Relaxed structures: WRh2Al

One point defect at a time was put into WRh2Al: Rh-on-Al antisite; Rh vacancy. The perfect cell has 32 atoms. Its lattice was held, and the atoms relaxed.

A neutral Rh-on-Al antisite in WRh2Al (P4/mmm), 32-atom cell, relaxed in r2SCAN (VASP):
{"group": "I4/mmm", "cell": {"a": 7.989, "c": 13.96}, "sites": [["Al", "2b", 0, 0, 0.5], ["Al", "4c", 0, 0.5, 0], ["Al", "8h", 0.2411, 0.2411, 0], ["Rh", "2a", 0, 0, 0], ["Rh", "16n", 0, 0.2489, 0.1228], ["Rh", "16n", 0, 0.2509, 0.3877], ["W", "4d", 0, 0.5, 0.25], ["W", "4e", 0, 0, 0.2569], ["W", "8f", 0.25, 0.25, 0.25]]}

A neutral Rh-on-Al antisite in WRh2Al (P4/mmm), 32-atom cell, relaxed in PBEsol (VASP):
{"group": "I4/mmm", "cell": {"a": 7.951, "c": 13.945}, "sites": [["Al", "2b", 0, 0, 0.5], ["Al", "4c", 0, 0.5, 0], ["Al", "8h", 0.2402, 0.2402, 0], ["Rh", "2a", 0, 0, 0], ["Rh", "16n", 0, 0.2482, 0.1239], ["Rh", "16n", 0, 0.2512, 0.3869], ["W", "4d", 0, 0.5, 0.25], ["W", "4e", 0, 0, 0.2572], ["W", "8f", 0.25, 0.25, 0.25]]}

A neutral Rh vacancy in WRh2Al (P4/mmm), 32-atom cell, relaxed in r2SCAN (VASP):
{"group": "I4mm", "cell": {"a": 7.989, "c": 13.96}, "sites": [["Al", "8d", 0, 0.2434, 0.2459], ["Al", "8d", 0, 0.2515, 0.7508], ["Rh", "2a", 0, 0, 0.367], ["Rh", "2a", 0, 0, 0.636], ["Rh", "2a", 0, 0, 0.8645], ["Rh", "4b", 0, 0.5, 0.1353], ["Rh", "4b", 0, 0.5, 0.3667], ["Rh", "8c", 0.2494, 0.2494, 0.6354], ["Rh", "8c", 0.2494, 0.2494, 0.3646], ["W", "8d", 0, 0.2469, 0.0024], ["W", "8d", 0, 0.2488, 0.4998]]}

A neutral Rh vacancy in WRh2Al (P4/mmm), 32-atom cell, relaxed in PBEsol (VASP):
{"group": "I4mm", "cell": {"a": 7.951, "c": 13.945}, "sites": [["Al", "8d", 0, 0.2432, 0.2457], ["Al", "8d", 0, 0.2512, 0.7509], ["Rh", "2a", 0, 0, 0.3679], ["Rh", "2a", 0, 0, 0.6345], ["Rh", "2a", 0, 0, 0.8663], ["Rh", "4b", 0, 0.5, 0.1344], ["Rh", "4b", 0, 0.5, 0.3676], ["Rh", "8c", 0.249, 0.249, 0.6344], ["Rh", "8c", 0.2494, 0.2494, 0.3657], ["W", "8d", 0, 0.2478, 0.0022], ["W", "8d", 0, 0.2494, 0.4997]]}
